Relaxed structures: Na5H7Se4O18

Biaxial strain was applied to Na5H7Se4O18 in the (010) plane. Positive strain is tensile. The atoms and the rest of the lattice relaxed, so that the only stress is the imposed one.

Na5H7Se4O18 (P-1), -1.2% biaxial strain in the (010) plane, relaxed in r2SCAN (VASP):
{"group": "P-1", "cell": {"a": 5.852, "b": 7.281, "c": 9.717, "alpha": 102.16, "beta": 98.82, "gamma": 100.39}, "sites": [["H", "1f", 0.5, 0, 0.5], ["H", "2i", 0.0542, 0.6725, 0.0783], ["H", "2i", 0.1486, 0.3953, 0.0591], ["H", "2i", 0.2776, 0.5542, 0.6213], ["Na", "1a", 0, 0, 0], ["Na", "2i", 0.1336, 0.1701, 0.3984], ["Na", "2i", 0.3372, 0.2584, 0.8042], ["O", "2i", 0.0468, 0.8159, 0.3944], ["O", "2i", 0.0933, 0.3009, 0.9669], ["O", "2i", 0.2137, 0.9165, 0.7719], ["O", "2i", 0.2285, 0.5121, 0.4543], ["O", "2i", 0.2604, 0.6077, 0.2033], ["O", "2i", 0.3033, 0.5607, 0.7282], ["O", "2i", 0.329, 0.125, 0.2092], ["O", "2i", 0.4158, 0.7813, 0.9901], ["O", "2i", 0.4823, 0.1603, 0.5552], ["Se", "2i", 0.249, 0.6879, 0.3722], ["Se", "2i", 0.4115, 0.7996, 0.8266]]}

Na5H7Se4O18 (P-1), -1.2% biaxial strain in the (010) plane, relaxed in PBEsol (VASP):
{"group": "P-1", "cell": {"a": 5.917, "b": 7.36, "c": 9.74, "alpha": 102.37, "beta": 99.1, "gamma": 100.3}, "sites": [["H", "1f", 0.5, 0, 0.5], ["H", "2i", 0.0552, 0.6723, 0.0794], ["H", "2i", 0.1456, 0.3975, 0.0619], ["H", "2i", 0.2783, 0.5588, 0.6162], ["Na", "1a", 0, 0, 0], ["Na", "2i", 0.135, 0.1734, 0.3978], ["Na", "2i", 0.3363, 0.2618, 0.8077], ["O", "2i", 0.0464, 0.8164, 0.3937], ["O", "2i", 0.0914, 0.3006, 0.9691], ["O", "2i", 0.214, 0.9188, 0.7713], ["O", "2i", 0.2295, 0.5153, 0.4544], ["O", "2i", 0.257, 0.6078, 0.2007], ["O", "2i", 0.304, 0.5639, 0.7252], ["O", "2i", 0.3305, 0.1223, 0.2095], ["O", "2i", 0.4154, 0.7828, 0.9897], ["O", "2i", 0.4834, 0.1595, 0.5565], ["Se", "2i", 0.2481, 0.6897, 0.3711], ["Se", "2i", 0.4111, 0.8017, 0.8256]]}

Na5H7Se4O18 (P-1), +1.2% biaxial strain in the (010) plane, relaxed in r2SCAN (VASP):
{"group": "P-1", "cell": {"a": 5.994, "b": 7.189, "c": 9.952, "alpha": 102.94, "beta": 98.82, "gamma": 100.74}, "sites": [["H", "1f", 0.5, 0, 0.5], ["H", "2i", 0.0465, 0.6721, 0.087], ["H", "2i", 0.1455, 0.3967, 0.0518], ["H", "2i", 0.2829, 0.5513, 0.6162], ["Na", "1a", 0, 0, 0], ["Na", "2i", 0.1291, 0.1625, 0.3961], ["Na", "2i", 0.3503, 0.2655, 0.81], ["O", "2i", 0.0552, 0.818, 0.3982], ["O", "2i", 0.0944, 0.3004, 0.9607], ["O", "2i", 0.2239, 0.9168, 0.7719], ["O", "2i", 0.2242, 0.5062, 0.4496], ["O", "2i", 0.2539, 0.607, 0.2049], ["O", "2i", 0.3131, 0.5559, 0.7201], ["O", "2i", 0.3268, 0.1206, 0.2066], ["O", "2i", 0.4162, 0.7706, 0.9806], ["O", "2i", 0.4846, 0.1634, 0.5552], ["Se", "2i", 0.2487, 0.686, 0.3723], ["Se", "2i", 0.4165, 0.7978, 0.8231]]}

Na5H7Se4O18 (P-1), +1.2% biaxial strain in the (010) plane, relaxed in PBEsol (VASP):
{"group": "P-1", "cell": {"a": 6.061, "b": 7.253, "c": 9.976, "alpha": 103.21, "beta": 99.1, "gamma": 100.44}, "sites": [["H", "1f", 0.5, 0, 0.5], ["H", "2i", 0.0441, 0.6708, 0.0895], ["H", "2i", 0.1446, 0.3976, 0.0533], ["H", "2i", 0.2839, 0.5546, 0.6111], ["Na", "1a", 0, 0, 0], ["Na", "2i", 0.13, 0.1669, 0.3949], ["Na", "2i", 0.3525, 0.2653, 0.8119], ["O", "2i", 0.055, 0.8208, 0.3982], ["O", "2i", 0.0948, 0.2996, 0.9611], ["O", "2i", 0.2249, 0.5104, 0.4503], ["O", "2i", 0.2252, 0.9176, 0.7701], ["O", "2i", 0.2477, 0.6064, 0.2022], ["O", "2i", 0.3148, 0.5568, 0.7168], ["O", "2i", 0.3277, 0.1206, 0.2064], ["O", "2i", 0.4143, 0.771, 0.9798], ["O", "2i", 0.4862, 0.1628, 0.5576], ["Se", "2i", 0.2471, 0.6884, 0.3713], ["Se", "2i", 0.4164, 0.7978, 0.8219]]}

Na5H7Se4O18 (P-1), +2.4% biaxial strain in the (010) plane, relaxed in r2SCAN (VASP):
{"group": "P-1", "cell": {"a": 6.066, "b": 7.152, "c": 10.07, "alpha": 103.35, "beta": 98.82, "gamma": 100.82}, "sites": [["H", "1f", 0.5, 0, 0.5], ["H", "2i", 0.0404, 0.6715, 0.0923], ["H", "2i", 0.1467, 0.3974, 0.0467], ["H", "2i", 0.2863, 0.5499, 0.6145], ["Na", "1a", 0, 0, 0], ["Na", "2i", 0.1258, 0.1622, 0.3942], ["Na", "2i", 0.3577, 0.2655, 0.8109], ["O", "2i", 0.0594, 0.8203, 0.4004], ["O", "2i", 0.0964, 0.2995, 0.9565], ["O", "2i", 0.2226, 0.5051, 0.4482], ["O", "2i", 0.2288, 0.9156, 0.772], ["O", "2i", 0.2495, 0.6065, 0.2058], ["O", "2i", 0.3186, 0.553, 0.7167], ["O", "2i", 0.326, 0.1193, 0.2052], ["O", "2i", 0.4171, 0.7652, 0.9764], ["O", "2i", 0.4858, 0.1646, 0.5561], ["Se", "2i", 0.2484, 0.686, 0.3724], ["Se", "2i", 0.4192, 0.7959, 0.8218]]}

Na5H7Se4O18 (P-1), +2.4% biaxial strain in the (010) plane, relaxed in PBEsol (VASP):
{"group": "P-1", "cell": {"a": 6.133, "b": 7.205, "c": 10.095, "alpha": 103.61, "beta": 99.1, "gamma": 100.51}, "sites": [["H", "1f", 0.5, 0, 0.5], ["H", "2i", 0.0393, 0.6704, 0.0939], ["H", "2i", 0.1437, 0.3981, 0.0494], ["H", "2i", 0.2882, 0.553, 0.6085], ["Na", "1a", 0, 0, 0], ["Na", "2i", 0.1259, 0.1641, 0.3935], ["Na", "2i", 0.3613, 0.2684, 0.8154], ["O", "2i", 0.0593, 0.8225, 0.4002], ["O", "2i", 0.096, 0.2993, 0.9578], ["O", "2i", 0.2234, 0.5082, 0.4484], ["O", "2i", 0.2315, 0.9174, 0.7697], ["O", "2i", 0.2435, 0.6055, 0.2029], ["O", "2i", 0.3218, 0.5542, 0.7126], ["O", "2i", 0.3255, 0.1185, 0.2052], ["O", "2i", 0.4159, 0.7652, 0.9746], ["O", "2i", 0.4876, 0.1642, 0.5585], ["Se", "2i", 0.247, 0.6878, 0.3714], ["Se", "2i", 0.4203, 0.7964, 0.8198]]}

Na5H7Se4O18 (P-1), +2.4% biaxial strain in the (010) plane, other dimensions held, relaxed in r2SCAN (VASP):
{"group": "P-1", "cell": {"a": 6.066, "b": 7.256, "c": 10.07, "alpha": 102.91, "beta": 98.82, "gamma": 100.78}, "sites": [["H", "1f", 0.5, 0, 0.5], ["H", "2i", 0.041, 0.6721, 0.0904], ["H", "2i", 0.1461, 0.3962, 0.048], ["H", "2i", 0.2866, 0.5539, 0.6163], ["Na", "1a", 0, 0, 0], ["Na", "2i", 0.1277, 0.1659, 0.3958], ["Na", "2i", 0.3554, 0.2626, 0.8104], ["O", "2i", 0.0575, 0.8199, 0.3995], ["O", "2i", 0.096, 0.2996, 0.9586], ["O", "2i", 0.2237, 0.51, 0.4493], ["O", "2i", 0.2299, 0.915, 0.7708], ["O", "2i", 0.2513, 0.611, 0.207], ["O", "2i", 0.3183, 0.5569, 0.7184], ["O", "2i", 0.3255, 0.1219, 0.2057], ["O", "2i", 0.4169, 0.7679, 0.977], ["O", "2i", 0.4871, 0.1628, 0.5549], ["Se", "2i", 0.2484, 0.6887, 0.3731], ["Se", "2i", 0.4193, 0.7963, 0.8218]]}

Na5H7Se4O18 (P-1), +2.4% biaxial strain in the (010) plane, other dimensions held, relaxed in PBEsol (VASP):
{"group": "P-1", "cell": {"a": 6.133, "b": 7.317, "c": 10.095, "alpha": 103.13, "beta": 99.1, "gamma": 100.52}, "sites": [["H", "1f", 0.5, 0, 0.5], ["H", "2i", 0.0399, 0.6712, 0.0927], ["H", "2i", 0.1433, 0.397, 0.05], ["H", "2i", 0.2875, 0.5574, 0.6102], ["Na", "1a", 0, 0, 0], ["Na", "2i", 0.1287, 0.1685, 0.3949], ["Na", "2i", 0.3594, 0.2648, 0.8149], ["O", "2i", 0.0576, 0.8221, 0.3997], ["O", "2i", 0.0955, 0.2992, 0.9595], ["O", "2i", 0.225, 0.5136, 0.4499], ["O", "2i", 0.2309, 0.9167, 0.7694], ["O", "2i", 0.2451, 0.61, 0.2044], ["O", "2i", 0.3197, 0.5584, 0.7144], ["O", "2i", 0.3268, 0.1209, 0.2058], ["O", "2i", 0.415, 0.7673, 0.9753], ["O", "2i", 0.4886, 0.162, 0.5576], ["Se", "2i", 0.247, 0.6908, 0.3722], ["Se", "2i", 0.4188, 0.7966, 0.82]]}
